Relaxed structures: MgHgO2

In MgHgO2, every Hg atom was replaced by Zn or Cd. Each began in the structure of MgHgO2, and the atoms and the lattice relaxed within its symmetry.

MgHgO2 (C2/c), relaxed in OFR2 (VASP):
{"group": "C2/c", "cell": {"a": 12.466, "b": 3.132, "c": 5.696, "beta": 111.17}, "sites": [["Hg", "4a", 0, 0, 0], ["Mg", "4c", 0.25, 0.25, 0], ["O", "8f", 0.1614, 0.2389, 0.601]]}

MgHgO2 (C2/c), relaxed in r2SCAN (VASP):
{"group": "C2/c", "cell": {"a": 12.521, "b": 3.137, "c": 5.712, "beta": 111.39}, "sites": [["Hg", "4a", 0, 0, 0], ["Mg", "4c", 0.25, 0.25, 0], ["O", "8f", 0.1608, 0.2379, 0.5988]]}

MgZnO2 (C2/c), unstable to distortion according to a learned potential, relaxed in PBEsol (VASP):
{"group": "C2/c", "cell": {"a": 11.161, "b": 3.038, "c": 5.387, "beta": 111.67}, "sites": [["Mg", "4c", 0.25, 0.25, 0], ["O", "8f", 0.1409, 0.2461, 0.2561], ["Zn", "4a", 0, 0, 0]]}

MgZnO2 (C2/c), unstable to distortion according to a learned potential, relaxed in r2SCAN (VASP):
{"group": "C2/c", "cell": {"a": 11.044, "b": 3.027, "c": 5.35, "beta": 110.31}, "sites": [["Mg", "4c", 0.25, 0.25, 0], ["O", "8f", 0.14, 0.2436, 0.2614], ["Zn", "4a", 0, 0, 0]]}

MgCdO2 (C2/c), unstable to distortion according to a learned potential, relaxed in OFR2 (VASP):
{"group": "C2/c", "cell": {"a": 11.379, "b": 3.059, "c": 5.571, "beta": 105.44}, "sites": [["Cd", "4a", 0, 0, 0], ["Mg", "4c", 0.25, 0.25, 0], ["O", "8f", 0.1469, 0.2533, 0.2887]]}

MgCdO2 (C2/c), unstable to distortion according to a learned potential, relaxed in r2SCAN (VASP):
{"group": "C2/c", "cell": {"a": 11.389, "b": 3.058, "c": 5.584, "beta": 105.12}, "sites": [["Cd", "4a", 0, 0, 0], ["Mg", "4c", 0.25, 0.25, 0], ["O", "8f", 0.1465, 0.2542, 0.2905]]}
